Relaxed structures: BiSbSe3

In BiSbSe3, a fraction x of the Sb atoms was replaced by In. Every composition used one cell of 10 atoms with 2 of these sites, and the atoms and the lattice relaxed.

BiSbSe3 (P21/m), relaxed in r2SCAN+D3(BJ)-ATM (our DFT code):
{"group": "P2_1/m", "cell": {"a": 6.855, "b": 4.072, "c": 10.773, "beta": 98.0}, "sites": [["Bi", "2e", 0.1546, 0.75, 0.1361], ["Sb", "2e", 0.2585, 0.75, 0.4977], ["Se", "2e", 0.0578, 0.25, 0.3266], ["Se", "2e", 0.2385, 0.25, 0.9604], ["Se", "2e", 0.4496, 0.25, 0.6491]]}

BiSbSe3 (P21/m), relaxed in CAM-B3LYP (our DFT code):
{"group": "P2_1/m", "cell": {"a": 7.799, "b": 4.102, "c": 10.93, "beta": 101.01}, "sites": [["Bi", "2e", 0.1443, 0.75, 0.1369], ["Sb", "2e", 0.2785, 0.75, 0.4901], ["Se", "2e", 0.0864, 0.25, 0.334], ["Se", "2e", 0.2022, 0.25, 0.9629], ["Se", "2e", 0.481, 0.25, 0.643]]}

BiSbSe3 (P21/m), relaxed in LDA (CP2K):
{"group": "P2_1/m", "cell": {"a": 6.837, "b": 4.028, "c": 10.464, "beta": 97.92}, "sites": [["Bi", "2e", 0.1557, 0.75, 0.1371], ["Sb", "2e", 0.2615, 0.75, 0.505], ["Se", "2e", 0.0555, 0.25, 0.3322], ["Se", "2e", 0.2427, 0.25, 0.9595], ["Se", "2e", 0.4535, 0.25, 0.6592]]}

Bi2InSbSe6 (Pm), relaxed in PBEsol (our DFT code):
{"group": "Pm", "cell": {"a": 6.896, "b": 4.035, "c": 10.38, "beta": 99.37}, "sites": [["Bi", "1a", 0.8541, 0, 0.8527], ["Bi", "1b", 0.1407, 0.5, 0.1458], ["In", "1b", 0.2729, 0.5, 0.5144], ["Sb", "1a", 0.7309, 0, 0.4854], ["Se", "1a", 0.0644, 0, 0.3539], ["Se", "1a", 0.2507, 0, 0.9813], ["Se", "1a", 0.4558, 0, 0.6627], ["Se", "1b", 0.5299, 0.5, 0.3331], ["Se", "1b", 0.7437, 0.5, 0.0186], ["Se", "1b", 0.957, 0.5, 0.652]]}

Bi2InSbSe6 (Pm), relaxed in r2SCAN (our DFT code):
{"group": "Pm", "cell": {"a": 7.016, "b": 4.068, "c": 10.563, "beta": 100.05}, "sites": [["Bi", "1a", 0.8616, 0, 0.8513], ["Bi", "1b", 0.1377, 0.5, 0.1474], ["In", "1b", 0.2672, 0.5, 0.5152], ["Sb", "1a", 0.7279, 0, 0.4847], ["Se", "1a", 0.0617, 0, 0.3546], ["Se", "1a", 0.2469, 0, 0.9872], ["Se", "1a", 0.4591, 0, 0.6567], ["Se", "1b", 0.5257, 0.5, 0.3384], ["Se", "1b", 0.7513, 0.5, 0.0127], ["Se", "1b", 0.9608, 0.5, 0.6518]]}

Bi2InSbSe6 (Pm), relaxed in r2SCAN+D3(BJ)-ATM (our DFT code):
{"group": "Pm", "cell": {"a": 6.937, "b": 4.051, "c": 10.444, "beta": 99.42}, "sites": [["Bi", "1a", 0.8553, 0, 0.8528], ["Bi", "1b", 0.1415, 0.5, 0.1451], ["In", "1b", 0.2691, 0.5, 0.5155], ["Sb", "1a", 0.73, 0, 0.4845], ["Se", "1a", 0.0637, 0, 0.3537], ["Se", "1a", 0.2485, 0, 0.9813], ["Se", "1a", 0.4557, 0, 0.6599], ["Se", "1b", 0.5297, 0.5, 0.3358], ["Se", "1b", 0.7479, 0.5, 0.0184], ["Se", "1b", 0.9586, 0.5, 0.653]]}

Bi2InSbSe6 (Pm), relaxed in CAM-B3LYP (our DFT code):
{"group": "Pm", "cell": {"a": 7.52, "b": 4.055, "c": 10.588, "beta": 96.97}, "sites": [["Bi", "1a", 0.8925, 0, 0.849], ["Bi", "1b", 0.138, 0.5, 0.141], ["In", "1b", 0.2367, 0.5, 0.513], ["Sb", "1a", 0.6855, 0, 0.4822], ["Se", "1a", 0.0787, 0, 0.3589], ["Se", "1a", 0.232, 0, 0.9712], ["Se", "1a", 0.4411, 0, 0.6405], ["Se", "1b", 0.5284, 0.5, 0.3461], ["Se", "1b", 0.8005, 0.5, 0.0329], ["Se", "1b", 0.9667, 0.5, 0.6652]]}

Bi2InSbSe6 (Pm), relaxed in LDA (CP2K):
{"group": "Pm", "cell": {"a": 6.832, "b": 4.017, "c": 10.234, "beta": 98.42}, "sites": [["Bi", "1a", 0.8485, 0, 0.8541], ["Bi", "1b", 0.1438, 0.5, 0.1435], ["In", "1b", 0.2759, 0.5, 0.5156], ["Sb", "1a", 0.7315, 0, 0.4842], ["Se", "1a", 0.0689, 0, 0.3544], ["Se", "1a", 0.2496, 0, 0.9744], ["Se", "1a", 0.451, 0, 0.6662], ["Se", "1b", 0.5337, 0.5, 0.3304], ["Se", "1b", 0.7428, 0.5, 0.0253], ["Se", "1b", 0.9542, 0.5, 0.6521]]}

BiInSe3 (P21/m), relaxed in HSE06 (our DFT code):
{"group": "P2_1/m", "cell": {"a": 6.856, "b": 4.086, "c": 10.439, "beta": 99.41}, "sites": [["Bi", "2e", 0.1324, 0.75, 0.1515], ["In", "2e", 0.2727, 0.75, 0.5214], ["Se", "2e", 0.0495, 0.25, 0.3603], ["Se", "2e", 0.2525, 0.25, 0.9948], ["Se", "2e", 0.4743, 0.25, 0.6552]]}

BiInSe3 (P21/m), relaxed in PBEsol (our DFT code):
{"group": "P2_1/m", "cell": {"a": 6.791, "b": 4.058, "c": 10.189, "beta": 98.03}, "sites": [["Bi", "2e", 0.1414, 0.75, 0.1478], ["In", "2e", 0.2733, 0.75, 0.5208], ["Se", "2e", 0.056, 0.25, 0.3582], ["Se", "2e", 0.2567, 0.25, 0.9803], ["Se", "2e", 0.4683, 0.25, 0.6613]]}

BiInSe3 (P21/m), relaxed in r2SCAN (our DFT code):
{"group": "P2_1/m", "cell": {"a": 6.853, "b": 4.089, "c": 10.418, "beta": 99.07}, "sites": [["Bi", "2e", 0.1378, 0.75, 0.1499], ["In", "2e", 0.2717, 0.75, 0.5202], ["Se", "2e", 0.0511, 0.25, 0.3593], ["Se", "2e", 0.254, 0.25, 0.9896], ["Se", "2e", 0.4711, 0.25, 0.6565]]}

BiInSe3 (P21/m), relaxed in r2SCAN+D3(BJ)-ATM (our DFT code):
{"group": "P2_1/m", "cell": {"a": 6.807, "b": 4.069, "c": 10.291, "beta": 98.39}, "sites": [["Bi", "2e", 0.1421, 0.75, 0.1479], ["In", "2e", 0.2718, 0.75, 0.5201], ["Se", "2e", 0.0534, 0.25, 0.358], ["Se", "2e", 0.2551, 0.25, 0.9827], ["Se", "2e", 0.4679, 0.25, 0.6587]]}

BiInSe3 (P21/m), relaxed in LDA (CP2K):
{"group": "P2_1/m", "cell": {"a": 6.74, "b": 4.041, "c": 10.046, "beta": 97.13}, "sites": [["Bi", "2e", 0.1445, 0.75, 0.1463], ["In", "2e", 0.2742, 0.75, 0.5221], ["Se", "2e", 0.0597, 0.25, 0.3585], ["Se", "2e", 0.2563, 0.25, 0.9738], ["Se", "2e", 0.4658, 0.25, 0.6631]]}
